Relaxed structures: Ta5NbN6

In Ta5NbN6, every Nb atom was replaced by V or Hf. Each began in the structure of Ta5NbN6, and the atoms and the lattice relaxed within its symmetry.

Ta5VN6 (P-62m), relaxed in PBEsol (Quantum ESPRESSO):
{"group": "P-62m", "cell": {"a": 5.132, "c": 5.755}, "sites": [["N", "3f", 0, 0.3928, 0], ["N", "3g", 0, 0.3793, 0.5], ["Ta", "1a", 0, 0, 0], ["Ta", "4h", "1/3", "2/3", 0.2524], ["V", "1b", 0, 0, 0.5]]}

Ta5HfN6 (P-62m), relaxed in r2SCAN (VASP) (doubtful):
{"group": "P-62m", "cell": {"a": 5.23, "c": 5.851}, "sites": [["Hf", "1b", 0, 0, 0.5], ["N", "3f", 0, 0.3903, 0], ["N", "3g", 0, 0.4005, 0.5], ["Ta", "1a", 0, 0, 0], ["Ta", "4h", "1/3", "2/3", 0.2496]]}

Ta5HfN6 (P-62m), relaxed in PBEsol (Quantum ESPRESSO):
{"group": "P-62m", "cell": {"a": 5.201, "c": 5.816}, "sites": [["Hf", "1b", 0, 0, 0.5], ["N", "3f", 0, 0.3918, 0], ["N", "3g", 0, 0.4029, 0.5], ["Ta", "1a", 0, 0, 0], ["Ta", "4h", "1/3", "2/3", 0.2495]]}
